Computed properties of LaAgF4 (R-3m)

The starting structure is that of SrF2 (Fm-3m), with Sr replaced by equal parts of Ag and La in one ordered arrangement.

Structure relaxed by PBEsol in the program Quantum ESPRESSO. Also run on that structure: the hybrid HSE06@PBE (GPAW). Relaxed separately: the machine-learned potential SevenNet-l3i5.

Computing times, on virtual CPUs of a shared server
Method | k-points | One run
PBEsol (Quantum ESPRESSO) | 8×8×8 | 2.3 min on 2 CPUs
HSE06@PBE (GPAW) | 5×5×5 | not given
SevenNet-l3i5 | n/a | under 1 s on 1 CPU
One run is the wall time to compute the 6-atom cell from scratch, at fixed geometry with those k-points, plus any analysis of its bands, orbitals and charges, which differs between methods.

data_LaAgF4
_symmetry_space_group_name_H-M 'R-3m'
_symmetry_Int_Tables_number 166
_cell_length_a 4.146
_cell_length_b 4.146
_cell_length_c 19.382
_cell_angle_alpha 90
_cell_angle_beta 90
_cell_angle_gamma 120
loop_
_atom_site_label
_atom_site_fract_x
_atom_site_fract_y
_atom_site_fract_z
F1 0 0 0.1178
F2 0 0 0.3605
Ag1 0 0 0.5
La1 0 0 0

La has 8 F at 2.28 to 2.45 Å; Ag has 8 F at 2.57 to 2.70 Å.

Property | PBEsol | HSE06@PBE | SevenNet-l3i5
Band gap (eV) | 2.32 | 4.42 | n/a
Formation energy (eV/atom) | −2.987 | n/a | −3.102
Volume per atom (Å³) | 16.03 | n/a | 17.09
Bulk modulus (GPa) | 61 | n/a | 56
Harmonic-mean electron mass (m_e) | 0.601 | n/a | n/a
Shear modulus (GPa) | 19 | n/a | 15
Debye temperature from elasticity (K) | 242 | n/a | 223
Highest TO phonon at Γ (cm⁻¹) | 399 | n/a | 397

In PBEsol the gap is nearly direct; the valence edge is mainly Ag d.

At 0 K, PBEsol finds no imaginary vibration at the zone centre.